CuMoSe4 (P-1)

CuMoSe4 was derived from CuMoO4 (P-1) by replacing O by Se. The last PBEsol run on this cell left a force of 0.07 eV/Å, so it isn't at rest in the electronic state that this run found.

The geometry is from PBEsol (our DFT code, 420 eV cutoff) under symmetry constraints. Single-point runs followed with the hybrid HSE06 (VASP). Values from the hybrid HISS (our DFT code) follow a separate relaxation.

Computing times, on virtual CPUs of a shared AMD EPYC server
Method | k-points | One run
PBEsol (our DFT code) | 5×5×4 | 74 s on 1 CPU
HISS (our DFT code) | 5×5×4 | 94 s on 6 CPUs
HSE06 (VASP) | 6×6×4 | not given
PBEsol+DMFT (w2dynamics) | 6×6×6 | not given
One run is the wall time to compute the 12-atom cell from scratch, at fixed geometry with those k-points, plus any analysis of its bands, orbitals and charges, which differs between methods. HSE06 (VASP) takes its exact exchange from every second k-point along each axis. DMFT's k-points and times are for primitive cells, which can have fewer atoms, and one run covers its bands and all the iterations of its loop.

PBEsol: This metal's shear constants change too much with the k-mesh or smearing to give. HSE06 tends to make a metal's bands too wide and its moments too large, so a GGA is often nearer to measurement. HISS is a doubly range-separated hybrid on PBE, with exact exchange only at middle range. The density of states is a broadened average over interpolated bands, and can be 20% or more from the value at the Fermi level itself.

data_CuMoSe4
_symmetry_space_group_name_H-M 'P-1'
_symmetry_Int_Tables_number 2
_cell_length_a 5.271
_cell_length_b 6.28
_cell_length_c 7.018
_cell_angle_alpha 86.68
_cell_angle_beta 87.17
_cell_angle_gamma 87.92
loop_
_atom_site_label
_atom_site_fract_x
_atom_site_fract_y
_atom_site_fract_z
Se1 0.7254 0.0587 0.6048
Se2 0.3069 0.4361 0.6021
Se3 0.8075 0.0577 0.1086
Se4 0.2277 0.4445 0.0988
Cu1 0.0014 0.2663 0.3733
Mo1 0.4929 0.7863 0.1185

Property | Method and value
Formation energy (eV/atom) | PBEsol gives −0.214
Volume per atom (Å³) | PBEsol gives 19.29, HISS gives 20.64
Bulk modulus (GPa) | PBEsol gives 72
Density of states within 0.4 eV of E_F (states/eV per atom) | PBEsol gives 0.53, HSE06 gives 0.37
Highest phonon at Γ (cm⁻¹) | PBEsol gives 303

It has no band gap in PBEsol, and the states at the Fermi level are mainly Se p and Mo d. It has none in HSE06 either. GAM in the program VASP has no result, as its relaxation didn't settle in 14 steps. r2SCAN in our DFT code has no result, as it relaxes the crystal to another structure. Dynamical mean-field theory (PBEsol+DMFT in w2dynamics; U = 9.4 eV and J = 0.98 eV on Cu d; U = 3.7 eV and J = 0.53 eV on Mo d; a static U of 3 eV on Se p) describes the paramagnet at 600 K. Such results depend on U and J, and some true Mott insulators stay metals. The paramagnet is a Fermi liquid. It has a mass enhancement of 1.1 and no large unscreened d moment.